Relaxed structures: TiSn3S6Se2

In TiSn3S6Se2, one Se atom in 4 was replaced by Sb, Te or I. All runs used one cell of 24 atoms, in which the atoms and the lattice relaxed.

TiSn3S6Se2 (C2), relaxed in HSE06:
{"group": "C2", "cell": {"a": 12.58, "b": 7.394, "c": 7.373, "beta": 124.05}, "sites": [["S", "4c", 0.0055, 0.3862, 0.7583], ["S", "4c", 0.2344, 0.6232, 0.2267], ["S", "4c", 0.2461, 0.6269, 0.7556], ["Se", "4c", 0.0097, 0.8724, 0.2423], ["Sn", "2b", 0, 0.6338, 0.5], ["Sn", "4c", 0.2445, 0.8777, 0.9967], ["Ti", "2a", 0, 0.5935, 0]]}

Sb substituting for Se in TiSn3S6Se2 (C2), 1 in 4, relaxed in r2SCAN (doubtful: the cells may differ in a second way, such as a distortion that only some of them made, so their differences needn't come from the stated change):
24
Lattice="-0.0245 -7.502 0.0869 -6.5019 3.7283 -0.1253 -4.4868 0.1254 -11.9323" pbc="T T T"
Ti -4.498 -4.117 -11.868
Sb -5.585 0.631 -10.911
S -9.067 -0.845 -10.607
S -8.658 2.748 -10.486
S -5.419 -2.594 -10.369
Sn -6.513 -4.545 -9.023
Sn -3.415 -6.598 -8.896
Sn -9.692 0.961 -8.937
S -7.756 -2.851 -7.552
S -4.422 -4.58 -7.474
Se -7.461 0.984 -7.457
S -4.16 -0.919 -7.281
Ti -8.592 2.944 -6.154
Se -3.35 -2.75 -4.629
S -3.152 -6.479 -4.512
S -6.761 2.838 -4.534
S -6.571 -0.989 -4.417
Sn -4.348 -0.677 -3.3
Sn -1.277 -2.792 -2.962
Sn -1.209 -6.544 -2.766
S -2.524 -0.93 -1.557
S -5.55 0.91 -1.642
S -2.071 -4.567 -1.273
Se -5.838 -2.937 -0.922

Sb substituting for Se in TiSn3S6Se2 (C2), 1 in 4, relaxed in PBEsol (doubtful: the cells may differ in a second way, such as a distortion that only some of them made, so their differences needn't come from the stated change):
24
Lattice="-0.0212 -7.38 0.0737 -6.4397 3.6698 -0.1565 -4.5137 0.1059 -11.7969" pbc="T T T"
Ti -4.538 -4.01 -11.744
Sb -5.669 0.519 -10.856
S -9.058 -0.862 -10.559
S -8.647 2.68 -10.443
S -5.396 -2.441 -10.28
Sn -6.49 -4.492 -8.967
Sn -3.462 -6.511 -8.806
Sn -9.625 0.931 -8.844
S -7.72 -2.786 -7.523
Se -7.397 0.931 -7.369
S -4.423 -4.525 -7.347
S -4.189 -0.914 -7.14
Ti -8.543 2.912 -6.12
Se -3.35 -2.745 -4.637
S -3.12 -6.351 -4.487
S -6.7 2.769 -4.55
S -6.532 -0.972 -4.446
Sn -4.331 -0.689 -3.275
Sn -1.301 -2.767 -2.933
Sn -1.181 -6.462 -2.747
S -5.502 0.953 -1.649
S -2.523 -0.923 -1.486
S -2.062 -4.531 -1.192
Se -5.743 -2.894 -0.937

Sb substituting for Se in TiSn3S6Se2 (C2), 1 in 4, relaxed in HSE06 (doubtful: the cells may differ in a second way, such as a distortion that only some of them made, so their differences needn't come from the stated change):
24
Lattice="-0.0266 -7.5234 0.0853 -6.4864 3.7371 -0.1194 -4.4682 0.1224 -11.8744" pbc="T T T"
Ti -4.498 -4.148 -11.795
Sb -5.584 0.68 -10.861
S -9.051 -0.855 -10.557
S -8.614 2.757 -10.418
S -5.404 -2.606 -10.318
Sn -6.489 -4.521 -8.978
Sn -3.424 -6.627 -8.86
Sn -9.643 0.954 -8.895
S -4.422 -4.587 -7.461
S -7.757 -2.862 -7.509
Se -7.414 1.015 -7.428
S -4.13 -0.937 -7.245
Ti -8.571 2.945 -6.115
Se -3.32 -2.741 -4.626
S -3.138 -6.511 -4.489
S -6.749 2.839 -4.499
S -6.537 -1.013 -4.368
Sn -4.327 -0.679 -3.282
Sn -1.268 -2.816 -2.946
Sn -1.2 -6.578 -2.744
S -2.524 -0.944 -1.563
S -5.549 0.889 -1.629
S -2.065 -4.601 -1.275
Se -5.83 -2.933 -0.9

Te substituting for Se in TiSn3S6Se2 (C2), 1 in 4, relaxed in r2SCAN:
24
Lattice="0.0331 -7.414 0.007 -6.5466 3.7361 0.0446 -4.264 0.0303 -11.979" pbc="T T T"
Te -5.495 0.801 -10.702
S -8.816 -0.867 -10.474
S -5.27 -2.855 -10.441
S -8.658 2.814 -10.332
Sn -3.204 -6.502 -8.981
Sn -6.464 -4.658 -8.906
Sn -9.689 0.947 -8.869
S -4.266 -4.622 -7.527
S -7.613 -2.816 -7.455
S -4.137 -0.918 -7.386
Se -7.581 0.986 -7.246
Ti -2.182 -0.677 -5.982
Se -3.238 -2.752 -4.638
S -3.158 0.881 -4.467
S -6.688 2.848 -4.512
S -6.492 -0.902 -4.396
Sn -4.314 -0.957 -2.998
Sn -7.627 0.953 -3.03
Sn -7.518 -2.75 -2.904
S -2.137 -0.927 -1.596
S -1.937 -4.581 -1.455
S -5.461 0.904 -1.52
Se -5.383 -2.696 -1.306
Ti -6.469 -0.584 0.016

Te substituting for Se in TiSn3S6Se2 (C2), 1 in 4, relaxed in PBEsol:
24
Lattice="0.0394 -7.3448 0.0015 -6.5034 3.7069 0.0274 -4.269 0.0249 -11.8059" pbc="T T T"
Te -5.505 0.756 -10.611
S -8.78 -0.858 -10.376
S -5.257 -2.786 -10.292
S -8.612 2.779 -10.239
Sn -3.212 -6.456 -8.872
Sn -6.426 -4.603 -8.796
Sn -9.616 0.93 -8.746
S -4.249 -4.594 -7.387
S -7.574 -2.759 -7.363
S -4.143 -0.919 -7.254
Se -7.52 0.972 -7.111
Ti -2.19 -0.635 -5.898
Se -3.234 -2.75 -4.639
S -6.651 2.826 -4.492
S -3.111 -6.442 -4.398
S -6.462 -0.912 -4.383
Sn -1.095 -2.773 -3.048
Sn -4.292 -0.959 -2.971
Sn -7.461 -2.739 -2.86
S -2.133 -0.941 -1.528
S -5.426 0.924 -1.515
S -1.943 -4.546 -1.394
Se -5.347 -2.676 -1.235
Ti -6.442 -0.535 -0.011

Te substituting for Se in TiSn3S6Se2 (C2), 1 in 4, relaxed in HSE06:
24
Lattice="0.0318 -7.4113 0.0113 -6.5369 3.7336 0.0411 -4.2602 0.0365 -11.9332" pbc="T T T"
Te -5.472 0.825 -10.669
S -5.262 -2.856 -10.395
S -8.81 -0.861 -10.429
S -8.646 2.819 -10.282
Sn -3.202 -6.495 -8.939
Sn -6.457 -4.652 -8.873
Sn -9.683 0.954 -8.842
S -4.263 -4.614 -7.512
S -7.607 -2.821 -7.426
S -4.121 -0.913 -7.36
Se -7.577 0.996 -7.226
Ti -2.165 -0.695 -5.958
Se -3.225 -2.739 -4.619
S -3.152 0.868 -4.452
S -6.685 2.846 -4.489
S -6.485 -0.899 -4.364
Sn -1.08 -2.779 -3.051
Sn -4.31 -0.953 -2.987
Sn -7.519 -2.742 -2.896
S -2.138 -0.917 -1.602
S -5.463 0.895 -1.516
S -1.931 -4.576 -1.45
Se -5.388 -2.684 -1.304
Ti -6.458 -0.602 0.019

I substituting for Se in TiSn3S6Se2 (C2), 1 in 4, relaxed in r2SCAN:
24
Lattice="0.0522 -7.417 0 -6.5458 3.7545 0.0432 -4.2666 0.0302 -12.0515" pbc="T T T"
I -5.541 0.733 -10.728
S -5.271 -2.933 -10.532
S -8.86 -0.893 -10.549
S -8.585 -4.538 -10.403
Sn -9.699 0.982 -8.963
Sn -6.474 -4.516 -8.886
Sn -9.621 -2.715 -8.907
S -4.257 -4.635 -7.567
S -4.111 -0.882 -7.473
S -7.562 -2.741 -7.411
Se -7.561 1.016 -7.345
Ti -2.159 -0.758 -5.978
Se -3.244 -2.766 -4.684
S -3.157 0.869 -4.515
S -6.675 2.862 -4.543
S -6.478 -0.856 -4.443
Sn -1.082 -2.783 -3.095
Sn -7.529 -2.736 -2.961
Sn -4.308 -0.94 -3.037
S -2.15 -0.945 -1.607
S -1.937 -4.596 -1.481
S -5.46 0.939 -1.484
Se -5.39 -2.692 -1.342
Ti -6.451 -0.617 -0.097

I substituting for Se in TiSn3S6Se2 (C2), 1 in 4, relaxed in PBEsol:
24
Lattice="0.0457 -7.352 -0.0025 -6.4868 3.7162 0.0451 -4.2278 0.0224 -11.8906" pbc="T T T"
I -5.505 0.711 -10.621
S -5.229 -2.899 -10.401
S -8.768 -0.898 -10.44
S -8.507 -4.51 -10.299
Sn -6.414 -4.494 -8.76
Sn -9.551 -2.703 -8.798
Sn -9.592 0.956 -8.836
S -4.213 -4.599 -7.424
S -4.088 -0.884 -7.35
S -7.489 -2.695 -7.299
Se -7.48 0.989 -7.193
Ti -2.142 -0.696 -5.901
Se -3.234 -2.753 -4.674
S -3.14 0.882 -4.455
S -6.601 2.824 -4.513
S -6.426 -0.871 -4.422
Sn -1.092 -2.777 -3.07
Sn -4.277 -0.956 -2.993
Sn -7.45 -2.736 -2.909
S -2.132 -0.954 -1.551
S -5.409 0.946 -1.466
S -1.945 -4.568 -1.438
Se -5.33 -2.694 -1.271
Ti -6.407 -0.599 -0.099

I substituting for Se in TiSn3S6Se2 (C2), 1 in 4, relaxed in HSE06:
24
Lattice="0.056 -7.3908 0.0006 -6.5595 3.7444 0.0453 -4.2696 0.0333 -11.9991" pbc="T T T"
I -5.529 0.759 -10.692
S -5.267 -2.918 -10.486
S -8.878 -0.88 -10.5
S -8.605 -4.513 -10.345
Sn -9.621 -2.693 -8.858
Sn -9.716 0.99 -8.928
Sn -6.48 -4.491 -8.847
S -4.247 -4.611 -7.548
S -7.572 -2.731 -7.369
S -4.103 -0.872 -7.443
Se -7.585 1.025 -7.312
Ti -2.157 -0.768 -5.951
Se -3.238 -2.75 -4.665
S -3.152 0.858 -4.497
S -6.696 2.852 -4.521
S -6.499 -0.853 -4.406
Sn -1.083 -2.773 -3.078
Sn -4.315 -0.935 -3.02
Sn -7.543 -2.723 -2.947
S -2.14 -0.94 -1.61
S -1.935 -4.581 -1.477
S -5.483 0.921 -1.47
Se -5.411 -2.678 -1.334
Ti -6.474 -0.627 -0.091
